Relaxed structures: Co2IrNi3Ga2

Biaxial strain was applied to Co2IrNi3Ga2 in the (001) plane. Positive strain is tensile. The atoms and the rest of the lattice relaxed, so that the only stress is the imposed one.

Co2IrNi3Ga2 (P-4m2), spin-polarized, relaxed in r2SCAN:
{"group": "P-4m2", "cell": {"a": 3.682, "c": 6.96}, "sites": [["Co", "2g", 0, 0.5, 0.2455], ["Ga", "2g", 0, 0.5, 0.7601], ["Ir", "1d", 0, 0, 0.5], ["Ni", "1a", 0, 0, 0], ["Ni", "1b", 0.5, 0.5, 0], ["Ni", "1c", 0.5, 0.5, 0.5]]}

Co2IrNi3Ga2 (P-4m2), -0.75% biaxial strain in the (001) plane, spin-polarized, relaxed in r2SCAN:
{"group": "P-4m2", "cell": {"a": 3.655, "c": 7.032}, "sites": [["Co", "2g", 0, 0.5, 0.2459], ["Ga", "2g", 0, 0.5, 0.7604], ["Ir", "1d", 0, 0, 0.5], ["Ni", "1a", 0, 0, 0], ["Ni", "1b", 0.5, 0.5, 0], ["Ni", "1c", 0.5, 0.5, 0.5]]}

Co2IrNi3Ga2 (P-4m2), -0.75% biaxial strain in the (001) plane, spin-polarized, relaxed in PBEsol:
{"group": "P-4m2", "cell": {"a": 3.617, "c": 7.055}, "sites": [["Co", "2g", 0, 0.5, 0.2472], ["Ga", "2g", 0, 0.5, 0.7619], ["Ir", "1d", 0, 0, 0.5], ["Ni", "1a", 0, 0, 0], ["Ni", "1b", 0.5, 0.5, 0], ["Ni", "1c", 0.5, 0.5, 0.5]]}

Co2IrNi3Ga2 (P-4m2), +0.75% biaxial strain in the (001) plane, spin-polarized, relaxed in r2SCAN:
{"group": "P-4m2", "cell": {"a": 3.71, "c": 6.888}, "sites": [["Co", "2g", 0, 0.5, 0.245], ["Ga", "2g", 0, 0.5, 0.7599], ["Ir", "1d", 0, 0, 0.5], ["Ni", "1a", 0, 0, 0], ["Ni", "1b", 0.5, 0.5, 0], ["Ni", "1c", 0.5, 0.5, 0.5]]}

Co2IrNi3Ga2 (P-4m2), +0.75% biaxial strain in the (001) plane, spin-polarized, relaxed in PBEsol:
{"group": "P-4m2", "cell": {"a": 3.671, "c": 6.913}, "sites": [["Co", "2g", 0, 0.5, 0.2465], ["Ga", "2g", 0, 0.5, 0.7617], ["Ir", "1d", 0, 0, 0.5], ["Ni", "1a", 0, 0, 0], ["Ni", "1b", 0.5, 0.5, 0], ["Ni", "1c", 0.5, 0.5, 0.5]]}

Co2IrNi3Ga2 (P-4m2), +1.5% biaxial strain in the (001) plane, spin-polarized, relaxed in r2SCAN:
{"group": "P-4m2", "cell": {"a": 3.738, "c": 6.819}, "sites": [["Co", "2g", 0, 0.5, 0.2446], ["Ga", "2g", 0, 0.5, 0.7597], ["Ir", "1d", 0, 0, 0.5], ["Ni", "1a", 0, 0, 0], ["Ni", "1b", 0.5, 0.5, 0], ["Ni", "1c", 0.5, 0.5, 0.5]]}

Co2IrNi3Ga2 (P-4m2), +1.5% biaxial strain in the (001) plane, spin-polarized, relaxed in PBEsol:
{"group": "P-4m2", "cell": {"a": 3.699, "c": 6.842}, "sites": [["Co", "2g", 0, 0.5, 0.2461], ["Ga", "2g", 0, 0.5, 0.7616], ["Ir", "1d", 0, 0, 0.5], ["Ni", "1a", 0, 0, 0], ["Ni", "1b", 0.5, 0.5, 0], ["Ni", "1c", 0.5, 0.5, 0.5]]}

Co2IrNi3Ga2 (P-4m2), +1.5% biaxial strain in the (001) plane, other dimensions held, spin-polarized, relaxed in r2SCAN:
{"group": "P-4m2", "cell": {"a": 3.738, "c": 6.96}, "sites": [["Co", "2g", 0, 0.5, 0.2457], ["Ga", "2g", 0, 0.5, 0.7591], ["Ir", "1d", 0, 0, 0.5], ["Ni", "1a", 0, 0, 0], ["Ni", "1b", 0.5, 0.5, 0], ["Ni", "1c", 0.5, 0.5, 0.5]]}

Co2IrNi3Ga2 (P-4m2), +1.5% biaxial strain in the (001) plane, other dimensions held, spin-polarized, relaxed in PBEsol:
{"group": "P-4m2", "cell": {"a": 3.699, "c": 6.986}, "sites": [["Co", "2g", 0, 0.5, 0.2473], ["Ga", "2g", 0, 0.5, 0.7611], ["Ir", "1d", 0, 0, 0.5], ["Ni", "1a", 0, 0, 0], ["Ni", "1b", 0.5, 0.5, 0], ["Ni", "1c", 0.5, 0.5, 0.5]]}
